Relaxed structures: Tm3PbC

In Tm3PbC, every C atom was replaced by B, Si or Ge. Each began in the structure of Tm3PbC, and the atoms and the lattice relaxed within its symmetry.

Tm3PbC (Pm-3m), spin-polarized, relaxed in PBEsol (VASP):
{"group": "Pm-3m", "cell": {"a": 4.822}, "sites": [["C", "1b", 0.5, 0.5, 0.5], ["Pb", "1a", 0, 0, 0], ["Tm", "3c", 0, 0.5, 0.5]]}

Tm3PbC (Pm-3m), spin-polarized, relaxed in r2SCAN (VASP):
{"group": "Pm-3m", "cell": {"a": 4.863}, "sites": [["C", "1b", 0.5, 0.5, 0.5], ["Pb", "1a", 0, 0, 0], ["Tm", "3c", 0, 0.5, 0.5]]}

Tm3PbB (Pm-3m), spin-polarized, relaxed in r2SCAN (VASP):
{"group": "Pm-3m", "cell": {"a": 4.988}, "sites": [["B", "1b", 0.5, 0.5, 0.5], ["Pb", "1a", 0, 0, 0], ["Tm", "3c", 0, 0.5, 0.5]]}

Tm3PbSi (Pm-3m), spin-polarized, unstable to distortion according to a learned potential, relaxed in r2SCAN (VASP):
{"group": "Pm-3m", "cell": {"a": 5.356}, "sites": [["Pb", "1a", 0, 0, 0], ["Si", "1b", 0.5, 0.5, 0.5], ["Tm", "3c", 0, 0.5, 0.5]]}

Tm3PbGe (Pm-3m), spin-polarized, unstable to distortion according to a learned potential, relaxed in r2SCAN (VASP):
{"group": "Pm-3m", "cell": {"a": 5.398}, "sites": [["Ge", "1b", 0.5, 0.5, 0.5], ["Pb", "1a", 0, 0, 0], ["Tm", "3c", 0, 0.5, 0.5]]}

Tm3PbB (Pm-3m), held on the lattice of Tm3PbC, spin-polarized, relaxed in PBEsol (VASP):
{"group": "Pm-3m", "cell": {"a": 4.822}, "sites": [["B", "1b", 0.5, 0.5, 0.5], ["Pb", "1a", 0, 0, 0], ["Tm", "3c", 0, 0.5, 0.5]]}

Tm3PbB (Pm-3m), held on the lattice of Tm3PbC, spin-polarized, relaxed in r2SCAN (VASP):
{"group": "Pm-3m", "cell": {"a": 4.865}, "sites": [["B", "1b", 0.5, 0.5, 0.5], ["Pb", "1a", 0, 0, 0], ["Tm", "3c", 0, 0.5, 0.5]]}
